Relaxed structures: LaRhZn11

One point defect at a time was put into LaRhZn11: Zn vacancy (next to 2 La, 1 Rh and 9 Zn); La interstitial. The perfect cell has 26 atoms. Its lattice was held, and the atoms relaxed.

A neutral Zn vacancy (next to 2 La, 1 Rh and 9 Zn) in LaRhZn11 (P-1), 26-atom cell, relaxed in r2SCAN:
25
Lattice="2.5375 -6.3369 0.0061 2.5519 -0.0001 6.3704 -7.5972 0.0003 6.346" pbc="T T T"
Zn 2.456 -4.108 2.277
Zn -0.174 -2.297 2.312
Zn -1.245 -6.323 3.181
Rh -1.222 -0.018 3.154
Zn 0.177 -4.13 4.091
Zn -2.407 -2.222 4.085
Zn -5.062 -1.481 4.825
Zn -2.529 -4.852 4.909
Zn 2.587 -4.945 4.925
Zn 0.025 -1.424 4.931
La -0.023 -6.332 6.399
Zn 1.299 -3.183 6.357
Zn -6.303 -3.142 6.371
Zn -3.835 -3.08 6.387
Zn -1.276 -3.131 6.384
La -7.523 -0.034 6.372
Zn 2.591 -4.909 7.795
Zn -2.518 -4.833 7.841
Zn 0.017 -1.443 7.819
Zn -2.855 -2.21 8.639
Zn -0.028 -4.095 8.655
Zn -6.269 -0.112 9.451
Rh -1.245 -6.293 9.553
Zn -4.949 -2.218 10.402
Zn -2.463 -4.133 10.453

A neutral Zn vacancy (next to 2 La, 1 Rh and 9 Zn) in LaRhZn11 (P-1), 26-atom cell, relaxed in PBEsol:
25
Lattice="2.5256 -6.2957 0.0053 2.5372 -0.0004 6.3188 -7.5619 0.0009 6.298" pbc="T T T"
Zn 2.456 -4.091 2.255
Zn -0.167 -2.276 2.286
Rh -1.222 -0.015 3.131
Zn -1.24 -6.276 3.157
Zn 0.16 -4.108 4.064
Zn -2.416 -2.2 4.059
Zn -5.037 -1.444 4.822
Zn 2.581 -4.916 4.894
Zn -2.526 -4.843 4.894
Zn 0.019 -1.401 4.904
La -0.017 -6.288 6.348
Zn 1.287 -3.161 6.301
Zn -6.278 -3.097 6.34
Zn -1.274 -3.116 6.328
La -7.504 -0.032 6.319
Zn -3.819 -3.054 6.353
Zn 2.573 -4.887 7.716
Zn -2.513 -4.837 7.748
Zn 0.009 -1.419 7.738
Zn -0.045 -4.069 8.583
Zn -2.777 -2.19 8.573
Zn -6.244 -0.129 9.359
Rh -1.24 -6.256 9.471
Zn -4.916 -2.201 10.315
Zn -2.461 -4.112 10.372
